MoIr2Cu (I4/mmm)

This crystal was built from MoRh2Cu (I4/mmm) by replacing Rh by Ir.

How was it computed?
The geometry is from PBEsol (our DFT code, 420 eV cutoff) under symmetry constraints. Values from the hybrid HSE06 (our DFT code) follow a separate relaxation.

Computing times, on virtual CPUs of a shared AMD EPYC server
Method | k-points | One run
PBEsol (our DFT code) | 12×12×12 | 41 s on 1 CPU
r2SCAN (our DFT code) | 12×12×12 | 34 s on 1 CPU
r2SCAN-L (VASP) | 12×12×12 | not given
HSE06 (our DFT code) | 10×10×10 | 54 s on 6 CPUs
One run is the wall time to compute the 4-atom cell from scratch, at fixed geometry with those k-points, plus any analysis of its bands, orbitals and charges, which differs between methods.

The plasma energy is the unscreened one, from the bands' slopes on the Fermi surface, which was sampled on a fine grid of its own, and not on the k-mesh. It is not the plasmon's energy, which is shifted by transitions between bands. Among metals that have been measured, Drude fits to optical data mostly come within 10% of such values for simple and noble metals. They are up to about 40% lower for transition metals and their compounds, and lower still for strongly correlated ones. The mean over directions is a root mean square. Spin-orbit coupling can matter with Ir: in tests on metals with 5d elements, it lowered the plasma energy by 5% typically and 17% at most. The resistivity is only the part that phonons cause in a perfect, ordered crystal, by the Boltzmann equation with harmonic phonons and no thermal expansion. In tests, half of 74 compounds measured 1.1 to 2 times r2SCAN's value, or 1.2 to 2.1 times PBEsol's, in part from their defects. A quarter measured more, carbides often several times as much, and a few about a third less than was computed. Spin-orbit coupling is left out, and can matter with Ir: in tests with Ta, W, Re, Ir and Pt, leaving it out put the resistivity 4 to 36% low. The mean over directions is the inverse of the mean conductivity, and is near a polycrystal's value. HSE06 tends to make a metal's bands too wide and its moments too large, so a GGA is often nearer to measurement.

What does the calculation predict?
Formation energy (eV/atom): PBEsol gives −0.124, HSE06 gives −0.155
Volume per atom (Å³): PBEsol gives 13.72, HSE06 gives 13.77
Resistivity from phonons at 300 K (mean over directions), in μΩ cm: PBEsol gives 13.2
Drude plasma energy (mean over directions), in eV: PBEsol gives 5.43

It has no band gap in PBEsol, and the states at the Fermi level are mainly Ir d and Mo d. It has none in HSE06 either.

What is known of its stability?
At 0 K, PBEsol finds no imaginary vibration in a supercell of 500 atoms.

Where are the atoms?
The crystal is tetragonal (I4/mmm). Its primitive cell in extended XYZ format, in Å:
4
Lattice="-1.9274 1.9274 3.6945 1.9274 -1.9274 3.6945 1.9274 1.9274 -3.6945" pbc="T T T"
Cu 0 0 3.694
Mo 0 0 0
Ir 0 1.927 1.847
Ir 1.927 0 1.847